Relaxed structures: SrPd5

In SrPd5, every Sr atom was replaced by Ca, Ba or La. Each began in the structure of SrPd5, and the atoms and the lattice relaxed within its symmetry.

CaPd5 (P6/mmm), relaxed in LDA (VASP):
{"group": "P6/mmm", "cell": {"a": 5.207, "c": 4.343}, "sites": [["Ca", "1a", 0, 0, 0], ["Pd", "2c", "1/3", "2/3", 0], ["Pd", "3g", 0, 0.5, 0.5]]}

BaPd5 (P6/mmm), relaxed in LDA (VASP):
{"group": "P6/mmm", "cell": {"a": 5.434, "c": 4.293}, "sites": [["Ba", "1a", 0, 0, 0], ["Pd", "2c", "1/3", "2/3", 0], ["Pd", "3g", 0, 0.5, 0.5]]}

LaPd5 (P6/mmm), relaxed in LDA (VASP):
{"group": "P6/mmm", "cell": {"a": 5.257, "c": 4.383}, "sites": [["La", "1a", 0, 0, 0], ["Pd", "2c", "1/3", "2/3", 0], ["Pd", "3g", 0, 0.5, 0.5]]}

CaPd5 (P6/mmm), held on the lattice of SrPd5, relaxed in LDA (VASP):
{"group": "P6/mmm", "cell": {"a": 5.31, "c": 4.318}, "sites": [["Ca", "1a", 0, 0, 0], ["Pd", "2c", "1/3", "2/3", 0], ["Pd", "3g", 0, 0.5, 0.5]]}
